Relaxed structures: TiTaGe

In TiTaGe, a fraction x of the Ti atoms was replaced by V. Every composition used one cell of 9 atoms with 3 of these sites, and the atoms and the lattice relaxed.

TiTaGe (P-62m), relaxed in PBEsol (VASP):
{"group": "P-62m", "cell": {"a": 6.826, "c": 3.561}, "sites": [["Ge", "1b", 0, 0, 0.5], ["Ge", "2c", "1/3", "2/3", 0], ["Ta", "3g", 0, 0.5858, 0.5], ["Ti", "3f", 0, 0.2547, 0]]}

TiTaGe (P-62m), relaxed in optPBE-vdW (VASP):
{"group": "P-62m", "cell": {"a": 6.913, "c": 3.608}, "sites": [["Ge", "1b", 0, 0, 0.5], ["Ge", "2c", "1/3", "2/3", 0], ["Ta", "3g", 0, 0.5853, 0.5], ["Ti", "3f", 0, 0.2552, 0]]}

Ti2VTa3Ge3 (Amm2), relaxed in PBEsol (VASP):
{"group": "Amm2", "cell": {"a": 3.496, "b": 11.827, "c": 6.818}, "sites": [["Ge", "2b", 0.5, 0, 0.0203], ["Ge", "4d", 0, 0.1688, 0.4955], ["Ta", "2b", 0.5, 0, 0.575], ["Ta", "4e", 0.5, 0.2066, 0.2023], ["Ti", "4d", 0, 0.124, 0.8706], ["V", "2a", 0, 0, 0.2678]]}

Ti2VTa3Ge3 (Amm2), relaxed in optPBE-vdW (VASP):
{"group": "Amm2", "cell": {"a": 3.541, "b": 11.98, "c": 6.91}, "sites": [["Ge", "2b", 0.5, 0, 0.0221], ["Ge", "4d", 0, 0.1693, 0.4952], ["Ta", "2b", 0.5, 0, 0.5737], ["Ta", "4e", 0.5, 0.2069, 0.2019], ["Ti", "4d", 0, 0.1237, 0.87], ["V", "2a", 0, 0, 0.2698]]}

TiV2Ta3Ge3 (Amm2), spin-polarized, relaxed in optPBE-vdW (VASP):
{"group": "Amm2", "cell": {"a": 3.508, "b": 11.84, "c": 6.91}, "sites": [["Ge", "2b", 0.5, 0, 0.0071], ["Ge", "4d", 0, 0.1676, 0.4979], ["Ta", "2b", 0.5, 0, 0.406], ["Ta", "4e", 0.5, 0.2059, 0.7914], ["Ti", "2a", 0, 0, 0.7461], ["V", "4d", 0, 0.1288, 0.131]]}

VTaGe (P-62m), spin-polarized, relaxed in optPBE-vdW (VASP):
{"group": "P-62m", "cell": {"a": 6.833, "c": 3.478}, "sites": [["Ge", "1b", 0, 0, 0.5], ["Ge", "2c", "1/3", "2/3", 0], ["Ta", "3g", 0, 0.5913, 0.5], ["V", "3f", 0, 0.2565, 0]]}
